Relaxed structures: Cd2HgZnS4

One point defect at a time was put into Cd2HgZnS4: Zn vacancy; Zn-on-Hg antisite. The perfect cell has 32 atoms. Its lattice was held, and the atoms relaxed.

A neutral Zn vacancy in Cd2HgZnS4 (P-4m2), 32-atom cell, relaxed in r2SCAN (VASP):
{"group": "I-4m2", "cell": {"a": 8.119, "c": 23.326}, "sites": [["Cd", "16j", 0.2437, 0.2506, 0.8842], ["Hg", "2c", 0, 0.5, 0.25], ["Hg", "2d", 0, 0.5, 0.75], ["Hg", "4e", 0, 0, 0.2494], ["S", "8i", 0, 0.2494, 0.6834], ["S", "8i", 0, 0.2497, 0.4468], ["S", "8i", 0, 0.2505, 0.1826], ["S", "8i", 0, 0.2524, 0.9492], ["Zn", "2b", 0, 0, 0.5], ["Zn", "4f", 0, 0.5, 0.503]]}

A neutral Zn vacancy in Cd2HgZnS4 (P-4m2), 32-atom cell, relaxed in PBEsol (VASP):
{"group": "I-4m2", "cell": {"a": 8.063, "c": 23.11}, "sites": [["Cd", "16j", 0.2425, 0.2504, 0.8843], ["Hg", "2c", 0, 0.5, 0.25], ["Hg", "2d", 0, 0.5, 0.75], ["Hg", "4e", 0, 0, 0.2498], ["S", "8i", 0, 0.2489, 0.9502], ["S", "8i", 0, 0.2499, 0.6832], ["S", "8i", 0, 0.25, 0.4466], ["S", "8i", 0, 0.2501, 0.1827], ["Zn", "2b", 0, 0, 0.5], ["Zn", "4f", 0, 0.5, 0.5032]]}

A neutral Zn-on-Hg antisite in Cd2HgZnS4 (P-4m2), 32-atom cell, relaxed in r2SCAN (VASP):
{"group": "I-4m2", "cell": {"a": 8.119, "c": 23.326}, "sites": [["Cd", "16j", 0.2453, 0.2462, 0.8701], ["Hg", "2b", 0, 0, 0.5], ["Hg", "4f", 0, 0.5, 0.5016], ["S", "8i", 0, 0.2329, 0.9389], ["S", "8i", 0, 0.2474, 0.198], ["S", "8i", 0, 0.2507, 0.4333], ["S", "8i", 0, 0.2535, 0.6947], ["Zn", "2a", 0, 0, 0], ["Zn", "2c", 0, 0.5, 0.25], ["Zn", "2d", 0, 0.5, 0.75], ["Zn", "4e", 0, 0, 0.2529]]}

A neutral Zn-on-Hg antisite in Cd2HgZnS4 (P-4m2), 32-atom cell, relaxed in PBEsol (VASP):
{"group": "I-4m2", "cell": {"a": 8.063, "c": 23.11}, "sites": [["Cd", "16j", 0.2454, 0.2464, 0.8702], ["Hg", "2b", 0, 0, 0.5], ["Hg", "4f", 0, 0.5, 0.5014], ["S", "8i", 0, 0.2336, 0.9389], ["S", "8i", 0, 0.2476, 0.1977], ["S", "8i", 0, 0.2506, 0.4334], ["S", "8i", 0, 0.2532, 0.6946], ["Zn", "2a", 0, 0, 0], ["Zn", "2c", 0, 0.5, 0.25], ["Zn", "2d", 0, 0.5, 0.75], ["Zn", "4e", 0, 0, 0.2527]]}
